Relaxed structures: ZnS

A uniaxial stress strained ZnS along [1-100]. Positive strain is tensile. The atoms and the rest of the lattice relaxed, so that the only stress is the imposed one.

ZnS (P63mc), -0.5% uniaxial strain along [1-100], relaxed in HSE06:
{"group": "Cmc2_1", "cell": {"a": 3.843, "b": 6.611, "c": 50.177}, "sites": [["S", "4a", 0, 0.0003, 0.8593], ["S", "4a", 0, 0.0016, 0.5468], ["S", "4a", 0, 0.0021, 0.6719], ["S", "4a", 0, 0.332, 0.2344], ["S", "4a", 0, 0.3326, 0.9843], ["S", "4a", 0, 0.3335, 0.4218], ["S", "4a", 0, 0.3341, 0.7969], ["S", "4a", 0, 0.3366, 0.6094], ["Zn", "4a", 0, 0.0001, 0.3125], ["Zn", "4a", 0, 0.0016, 0.5], ["Zn", "4a", 0, 0.0024, 0.6251], ["Zn", "4a", 0, 0.3321, 0.1876], ["Zn", "4a", 0, 0.3324, 0.9375], ["Zn", "4a", 0, 0.3338, 0.7501], ["Zn", "4a", 0, 0.3339, 0.375], ["Zn", "4a", 0, 0.3358, 0.5626]]}

ZnS (P63mc), -0.5% uniaxial strain along [1-100], relaxed in PBEsol:
{"group": "Cmc2_1", "cell": {"a": 3.794, "b": 6.527, "c": 49.551}, "sites": [["S", "4a", 0, 0.0004, 0.8593], ["S", "4a", 0, 0.0008, 0.5468], ["S", "4a", 0, 0.0013, 0.6719], ["S", "4a", 0, 0.3326, 0.2344], ["S", "4a", 0, 0.333, 0.4218], ["S", "4a", 0, 0.3333, 0.9843], ["S", "4a", 0, 0.3338, 0.7969], ["S", "4a", 0, 0.3358, 0.6094], ["Zn", "4a", 0, 0.0004, 0.3125], ["Zn", "4a", 0, 0.001, 0.5], ["Zn", "4a", 0, 0.0015, 0.6251], ["Zn", "4a", 0, 0.3327, 0.9375], ["Zn", "4a", 0, 0.3329, 0.1876], ["Zn", "4a", 0, 0.3332, 0.7501], ["Zn", "4a", 0, 0.3338, 0.375], ["Zn", "4a", 0, 0.335, 0.5625]]}

ZnS (P63mc), -0.5% uniaxial strain along [1-100], relaxed in r2SCAN:
{"group": "Cmc2_1", "cell": {"a": 3.817, "b": 6.566, "c": 49.853}, "sites": [["S", "4a", 0, 0.0004, 0.8593], ["S", "4a", 0, 0.0013, 0.5468], ["S", "4a", 0, 0.0018, 0.6719], ["S", "4a", 0, 0.3323, 0.2344], ["S", "4a", 0, 0.3329, 0.9843], ["S", "4a", 0, 0.3333, 0.4218], ["S", "4a", 0, 0.334, 0.7969], ["S", "4a", 0, 0.3363, 0.6094], ["Zn", "4a", 0, 0.0002, 0.3125], ["Zn", "4a", 0, 0.0013, 0.5], ["Zn", "4a", 0, 0.002, 0.6251], ["Zn", "4a", 0, 0.3325, 0.1876], ["Zn", "4a", 0, 0.3325, 0.9375], ["Zn", "4a", 0, 0.3335, 0.7501], ["Zn", "4a", 0, 0.3338, 0.375], ["Zn", "4a", 0, 0.3355, 0.5625]]}

ZnS (P63mc), -0.5% uniaxial strain along [1-100], relaxed in r2SCAN+D3(BJ)-ATM:
{"group": "Cmc2_1", "cell": {"a": 3.804, "b": 6.542, "c": 49.671}, "sites": [["S", "4a", 0, 0.0003, 0.8593], ["S", "4a", 0, 0.002, 0.5468], ["S", "4a", 0, 0.0025, 0.6719], ["S", "4a", 0, 0.3317, 0.2344], ["S", "4a", 0, 0.3323, 0.9843], ["S", "4a", 0, 0.3336, 0.4218], ["S", "4a", 0, 0.3342, 0.7969], ["S", "4a", 0, 0.3371, 0.6094], ["Zn", "4a", 0, 0, 0.3125], ["Zn", "4a", 0, 0.002, 0.5], ["Zn", "4a", 0, 0.0028, 0.6251], ["Zn", "4a", 0, 0.3318, 0.1876], ["Zn", "4a", 0, 0.3321, 0.9375], ["Zn", "4a", 0, 0.3339, 0.375], ["Zn", "4a", 0, 0.334, 0.7501], ["Zn", "4a", 0, 0.3363, 0.5625]]}

ZnS (P63mc), +0.5% uniaxial strain along [1-100], relaxed in HSE06:
{"group": "Cmc2_1", "cell": {"a": 3.829, "b": 6.677, "c": 50.078}, "sites": [["S", "4a", 0, 0.0003, 0.1406], ["S", "4a", 0, 0.0016, 0.4531], ["S", "4a", 0, 0.0021, 0.328], ["S", "4a", 0, 0.3301, 0.8905], ["S", "4a", 0, 0.3326, 0.7031], ["S", "4a", 0, 0.3332, 0.0781], ["S", "4a", 0, 0.3341, 0.5156], ["S", "4a", 0, 0.3346, 0.2656], ["Zn", "4a", 0, 0.0001, 0.6875], ["Zn", "4a", 0, 0.0016, 0.5001], ["Zn", "4a", 0, 0.0023, 0.375], ["Zn", "4a", 0, 0.3309, 0.9375], ["Zn", "4a", 0, 0.3328, 0.125], ["Zn", "4a", 0, 0.3329, 0.75], ["Zn", "4a", 0, 0.3343, 0.5625], ["Zn", "4a", 0, 0.3345, 0.3125]]}

ZnS (P63mc), +0.5% uniaxial strain along [1-100], relaxed in PBEsol:
{"group": "Cmc2_1", "cell": {"a": 3.78, "b": 6.592, "c": 49.448}, "sites": [["S", "4a", 0, 0.0004, 0.1406], ["S", "4a", 0, 0.0008, 0.4532], ["S", "4a", 0, 0.0013, 0.328], ["S", "4a", 0, 0.3309, 0.8905], ["S", "4a", 0, 0.3328, 0.7031], ["S", "4a", 0, 0.3334, 0.5156], ["S", "4a", 0, 0.3336, 0.0781], ["S", "4a", 0, 0.3341, 0.2656], ["Zn", "4a", 0, 0.0004, 0.6875], ["Zn", "4a", 0, 0.0009, 0.5001], ["Zn", "4a", 0, 0.0015, 0.3749], ["Zn", "4a", 0, 0.3317, 0.9375], ["Zn", "4a", 0, 0.3329, 0.125], ["Zn", "4a", 0, 0.3335, 0.75], ["Zn", "4a", 0, 0.3337, 0.3125], ["Zn", "4a", 0, 0.3339, 0.5626]]}

ZnS (P63mc), +0.5% uniaxial strain along [1-100], relaxed in r2SCAN:
{"group": "Cmc2_1", "cell": {"a": 3.803, "b": 6.632, "c": 49.754}, "sites": [["S", "4a", 0, 0.0004, 0.1406], ["S", "4a", 0, 0.0013, 0.4532], ["S", "4a", 0, 0.0017, 0.328], ["S", "4a", 0, 0.3305, 0.8905], ["S", "4a", 0, 0.3327, 0.7031], ["S", "4a", 0, 0.3334, 0.0781], ["S", "4a", 0, 0.3338, 0.5156], ["S", "4a", 0, 0.3344, 0.2656], ["Zn", "4a", 0, 0.0002, 0.6875], ["Zn", "4a", 0, 0.0013, 0.5001], ["Zn", "4a", 0, 0.002, 0.3749], ["Zn", "4a", 0, 0.3312, 0.9375], ["Zn", "4a", 0, 0.3329, 0.125], ["Zn", "4a", 0, 0.3332, 0.75], ["Zn", "4a", 0, 0.3341, 0.5626], ["Zn", "4a", 0, 0.3342, 0.3125]]}

ZnS (P63mc), +0.5% uniaxial strain along [1-100], relaxed in r2SCAN+D3(BJ)-ATM:
{"group": "Cmc2_1", "cell": {"a": 3.789, "b": 6.608, "c": 49.572}, "sites": [["S", "4a", 0, 0.0003, 0.1406], ["S", "4a", 0, 0.002, 0.4532], ["S", "4a", 0, 0.0024, 0.328], ["S", "4a", 0, 0.3297, 0.8905], ["S", "4a", 0, 0.3325, 0.7031], ["S", "4a", 0, 0.3331, 0.0781], ["S", "4a", 0, 0.3344, 0.5156], ["S", "4a", 0, 0.3349, 0.2656], ["Zn", "4a", 0, 0, 0.6875], ["Zn", "4a", 0, 0.0019, 0.5001], ["Zn", "4a", 0, 0.0027, 0.3749], ["Zn", "4a", 0, 0.3305, 0.9375], ["Zn", "4a", 0, 0.3327, 0.75], ["Zn", "4a", 0, 0.3328, 0.125], ["Zn", "4a", 0, 0.3345, 0.5626], ["Zn", "4a", 0, 0.3348, 0.3125]]}

ZnS (P63mc), +1% uniaxial strain along [1-100], relaxed in HSE06:
{"group": "Cmc2_1", "cell": {"a": 3.822, "b": 6.711, "c": 50.028}, "sites": [["S", "4a", 0, 0.0006, 0.1406], ["S", "4a", 0, 0.0033, 0.4531], ["S", "4a", 0, 0.0041, 0.328], ["S", "4a", 0, 0.327, 0.8905], ["S", "4a", 0, 0.3319, 0.7031], ["S", "4a", 0, 0.333, 0.0781], ["S", "4a", 0, 0.3349, 0.5156], ["S", "4a", 0, 0.3359, 0.2655], ["Zn", "4a", 0, 0.0001, 0.6875], ["Zn", "4a", 0, 0.0032, 0.5001], ["Zn", "4a", 0, 0.0046, 0.375], ["Zn", "4a", 0, 0.3284, 0.9375], ["Zn", "4a", 0, 0.3323, 0.1251], ["Zn", "4a", 0, 0.3324, 0.75], ["Zn", "4a", 0, 0.3352, 0.5626], ["Zn", "4a", 0, 0.3357, 0.3125]]}

ZnS (P63mc), +1% uniaxial strain along [1-100], relaxed in r2SCAN+D3(BJ)-ATM:
{"group": "Cmc2_1", "cell": {"a": 3.782, "b": 6.641, "c": 49.521}, "sites": [["S", "4a", 0, 0.0006, 0.1406], ["S", "4a", 0, 0.004, 0.4531], ["S", "4a", 0, 0.0048, 0.328], ["S", "4a", 0, 0.326, 0.8905], ["S", "4a", 0, 0.3316, 0.703], ["S", "4a", 0, 0.3328, 0.0781], ["S", "4a", 0, 0.3354, 0.5156], ["S", "4a", 0, 0.3364, 0.2655], ["Zn", "4a", 0, 0, 0.6875], ["Zn", "4a", 0, 0.0038, 0.5001], ["Zn", "4a", 0, 0.0054, 0.375], ["Zn", "4a", 0, 0.3276, 0.9375], ["Zn", "4a", 0, 0.332, 0.75], ["Zn", "4a", 0, 0.3322, 0.1251], ["Zn", "4a", 0, 0.3356, 0.5626], ["Zn", "4a", 0, 0.3363, 0.3125]]}

ZnS (P63mc), +1% uniaxial strain along [1-100], other dimensions held, relaxed in HSE06:
{"group": "Cmc2_1", "cell": {"a": 3.836, "b": 6.711, "c": 50.128}, "sites": [["S", "4a", 0, 0.0004, 0.1406], ["S", "4a", 0, 0.0024, 0.4531], ["S", "4a", 0, 0.003, 0.328], ["S", "4a", 0, 0.3286, 0.8905], ["S", "4a", 0, 0.3322, 0.7031], ["S", "4a", 0, 0.3331, 0.0781], ["S", "4a", 0, 0.3345, 0.5156], ["S", "4a", 0, 0.3352, 0.2655], ["Zn", "4a", 0, 0.0001, 0.6875], ["Zn", "4a", 0, 0.0023, 0.5001], ["Zn", "4a", 0, 0.0034, 0.375], ["Zn", "4a", 0, 0.3297, 0.9375], ["Zn", "4a", 0, 0.3326, 0.1251], ["Zn", "4a", 0, 0.3326, 0.75], ["Zn", "4a", 0, 0.3347, 0.5626], ["Zn", "4a", 0, 0.3351, 0.3125]]}

ZnS (P63mc), +1% uniaxial strain along [1-100], other dimensions held, relaxed in PBEsol:
{"group": "Cmc2_1", "cell": {"a": 3.787, "b": 6.625, "c": 49.5}, "sites": [["S", "4a", 0, 0.0006, 0.1406], ["S", "4a", 0, 0.0012, 0.4531], ["S", "4a", 0, 0.0019, 0.328], ["S", "4a", 0, 0.3298, 0.8905], ["S", "4a", 0, 0.3326, 0.703], ["S", "4a", 0, 0.3335, 0.5156], ["S", "4a", 0, 0.3337, 0.0781], ["S", "4a", 0, 0.3344, 0.2655], ["Zn", "4a", 0, 0.0005, 0.6875], ["Zn", "4a", 0, 0.0014, 0.5001], ["Zn", "4a", 0, 0.0022, 0.375], ["Zn", "4a", 0, 0.3309, 0.9375], ["Zn", "4a", 0, 0.3327, 0.1251], ["Zn", "4a", 0, 0.3335, 0.75], ["Zn", "4a", 0, 0.334, 0.3125], ["Zn", "4a", 0, 0.3342, 0.5626]]}

ZnS (P63mc), +1% uniaxial strain along [1-100], other dimensions held, relaxed in r2SCAN:
{"group": "Cmc2_1", "cell": {"a": 3.81, "b": 6.665, "c": 49.803}, "sites": [["S", "4a", 0, 0.0005, 0.1406], ["S", "4a", 0, 0.0019, 0.4531], ["S", "4a", 0, 0.0025, 0.328], ["S", "4a", 0, 0.3291, 0.8905], ["S", "4a", 0, 0.3324, 0.703], ["S", "4a", 0, 0.3334, 0.0781], ["S", "4a", 0, 0.334, 0.5156], ["S", "4a", 0, 0.3349, 0.2655], ["Zn", "4a", 0, 0.0003, 0.6875], ["Zn", "4a", 0, 0.0019, 0.5001], ["Zn", "4a", 0, 0.0029, 0.375], ["Zn", "4a", 0, 0.3302, 0.9375], ["Zn", "4a", 0, 0.3327, 0.1251], ["Zn", "4a", 0, 0.333, 0.75], ["Zn", "4a", 0, 0.3345, 0.5626], ["Zn", "4a", 0, 0.3346, 0.3125]]}

ZnS (P63mc), +1% uniaxial strain along [1-100], other dimensions held, relaxed in r2SCAN+D3(BJ)-ATM:
{"group": "Cmc2_1", "cell": {"a": 3.796, "b": 6.641, "c": 49.62}, "sites": [["S", "4a", 0, 0.0004, 0.1406], ["S", "4a", 0, 0.0029, 0.4531], ["S", "4a", 0, 0.0036, 0.328], ["S", "4a", 0, 0.328, 0.8905], ["S", "4a", 0, 0.3321, 0.703], ["S", "4a", 0, 0.3329, 0.0781], ["S", "4a", 0, 0.3349, 0.5156], ["S", "4a", 0, 0.3356, 0.2655], ["Zn", "4a", 0, 0, 0.1875], ["Zn", "4a", 0, 0.0028, 0.5001], ["Zn", "4a", 0, 0.004, 0.375], ["Zn", "4a", 0, 0.3291, 0.9375], ["Zn", "4a", 0, 0.3324, 0.75], ["Zn", "4a", 0, 0.3325, 0.1251], ["Zn", "4a", 0, 0.335, 0.5626], ["Zn", "4a", 0, 0.3356, 0.3125]]}
